Cs2Sn2Te5S (P1)

Cs2Sn2Te5S was derived from CsSnS3 (P-1) by replacing 83.3% of the S by Te in an ordered pattern.

The geometry is from PBEsol (420 eV cutoff). Single-point runs followed with the hybrid HSE06. Values from the machine-learned potential PET-OMat-S follow a separate relaxation.

Computing times, on virtual CPUs of a shared AMD EPYC server
Method | k-points | One run
PBEsol | 4×4×4 | 2.6 min on 1 CPU
r2SCAN | 4×4×4 | 2.2 min on 1 CPU
HSE06 | 3×2×2 | 1.9 min on 1 CPU
PET-OMat-S | n/a | under 1 s on 1 CPU
One run is the wall time to compute the 10-atom cell from scratch, at fixed geometry with those k-points, plus any analysis of its bands, orbitals and charges, which differs between methods.

Spin-orbit coupling is left out of the properties listed below, though the crystal holds Te. The formation energy's elemental references include the S8 molecule.

{"space_group": "P1 (No. 1)", "abc_angstrom": [7.697, 7.773, 8.109], "angles": [101.05, 117.78, 102.62], "sites": [["S", "1a", 0.14, 0.5818, 0.6157], ["Te", "1a", 0.7572, 0.3628, 0.3358], ["Te", "1a", 0.2684, 0.7268, 0.2452], ["Te", "1a", 0.768, 0.2928, 0.7652], ["Te", "1a", 0.3436, 0.1855, 0.9248], ["Te", "1a", 0.6491, 0.7997, 0.0765], ["Sn", "1a", 0.2153, 0.4896, 0.9053], ["Sn", "1a", 0.8431, 0.5435, 0.1035], ["Cs", "1a", 0.2062, 0.2176, 0.3476], ["Cs", "1a", 0.8091, 0.7998, 0.6804]]}

Property | PBEsol | HSE06 | PET-OMat-S
Band gap (eV) | 0.70 | 1.36 | n/a
Formation energy (eV/atom) | −0.497 | n/a | −0.532
Volume per atom (Å³) | 39.39 | n/a | 44.08
Bulk modulus (GPa) | 12 | n/a | 9

In PBEsol the gap is nearly direct; the valence edge is mainly Te p; the conduction edge is mainly Te p and Sn s.

At 0 K, PBEsol finds no imaginary vibration at the zone centre. Its PBEsol energy of mixing from CsSnS3 and CsSnTe3 in the P-1 structure is +17 meV/atom.